Relaxed structures: Ti3NbB4

One point defect at a time was put into strained Ti3NbB4: B vacancy (site 1 of 4); Nb-on-Ti antisite (site 2 of 3). The perfect cell has 32 atoms. Its lattice was held, and the atoms relaxed.

Ti3NbB4 (Pm), under -2.4% of biaxial strain in the (010) plane (on the ordered crystal's own axes), relaxed in PBE (Quantum ESPRESSO):
{"group": "Pm", "cell": {"a": 4.503, "b": 3.099, "c": 5.991, "beta": 90.08}, "sites": [["B", "1a", 0.1045, 0, 0.528], ["B", "1a", 0.3959, 0, 0.0331], ["B", "1b", 0.6, 0.5, 0.9731], ["B", "1b", 0.9029, 0.5, 0.4661], ["Nb", "1a", 0.6216, 0, 0.6766], ["Ti", "1a", 0.8764, 0, 0.1762], ["Ti", "1b", 0.1205, 0.5, 0.8243], ["Ti", "1b", 0.3782, 0.5, 0.3228]]}

A neutral B vacancy (site 1 of 4) in Ti3NbB4 (Pm), under -2.4% of biaxial strain in the (010) plane (on the ordered crystal's own axes), 32-atom cell, relaxed in PBE (Quantum ESPRESSO):
31
Lattice="-5.9845 -4.5028 0 -5.9967 4.5028 0 0.0061 -4.5028 -6.1981" pbc="T T T"
Ti -10.898 -5.067 -6.16
B -8.771 -3.964 -6.044
B -6.155 -6.299 -4.659
B -3.181 -4.922 -4.687
Ti -1.035 -3.953 -4.69
Ti -4.056 -2.792 -4.692
B -9.172 -4.922 -4.61
Ti -7.026 -3.953 -4.607
Ti -10.046 -2.792 -4.605
B -6.161 -1.796 -4.638
B -2.78 -3.964 -3.253
Ti -4.907 -5.067 -3.137
B -8.812 -4.042 -3.07
B -5.8 -2.707 -3.093
Nb -7.951 -1.659 -3.094
Nb -1.941 -1.718 -3.092
Ti -4.935 -0.559 -3.087
B -5.815 1.774 -3.093
Ti -7.018 -3.965 -1.55
Ti -4.013 -2.918 -1.55
B -6.148 -1.814 -1.55
B -3.191 -0.452 -1.55
Ti -7.119 0.512 -1.55
Ti -4.086 1.644 -1.55
B -6.142 2.699 -1.55
B -5.8 -2.707 -0.006
Nb -7.951 -1.659 -0.005
Ti -4.935 -0.559 -0.012
B -2.828 0.461 -0.029
B -5.815 1.774 -0.006
Nb -7.937 2.785 -0.007

A neutral Nb-on-Ti antisite (site 2 of 3) in Ti3NbB4 (Pm), under -2.4% of biaxial strain in the (010) plane (on the ordered crystal's own axes), 32-atom cell, relaxed in PBE (Quantum ESPRESSO):
32
Lattice="-5.9845 -4.5028 0 -5.9967 4.5028 0 0.0061 -4.5028 -6.1981" pbc="T T T"
B -3.189 -4.938 -4.65
B -6.142 -6.302 -4.648
B -9.174 -4.938 -4.641
Ti -7.036 -3.966 -4.641
Ti -1.047 -3.955 -4.644
Ti -10.041 -2.795 -4.643
Ti -4.051 -2.804 -4.644
B -6.158 -1.814 -4.639
Ti -4.931 -5.058 -3.105
B -8.814 -4.03 -3.095
B -2.823 -4.03 -3.103
B -5.792 -2.717 -3.098
Nb -7.93 -1.701 -3.098
Nb -1.939 -1.701 -3.1
Ti -4.937 -0.555 -3.093
B -5.798 1.786 -3.1
Ti -7.038 -3.955 -1.554
Ti -4.05 -2.795 -1.555
B -6.148 -1.799 -1.55
B -9.18 -0.435 -1.557
Ti -7.042 0.537 -1.557
Ti -4.057 1.699 -1.554
B -6.164 2.688 -1.56
B -3.195 -0.436 -1.548
B -5.79 -2.715 0
Nb -7.926 -1.701 0
Nb -10.932 -0.555 0
Ti -4.933 -0.556 0
B -8.801 0.483 0
B -2.83 0.473 0
B -5.805 1.755 0
Nb -7.931 2.799 0
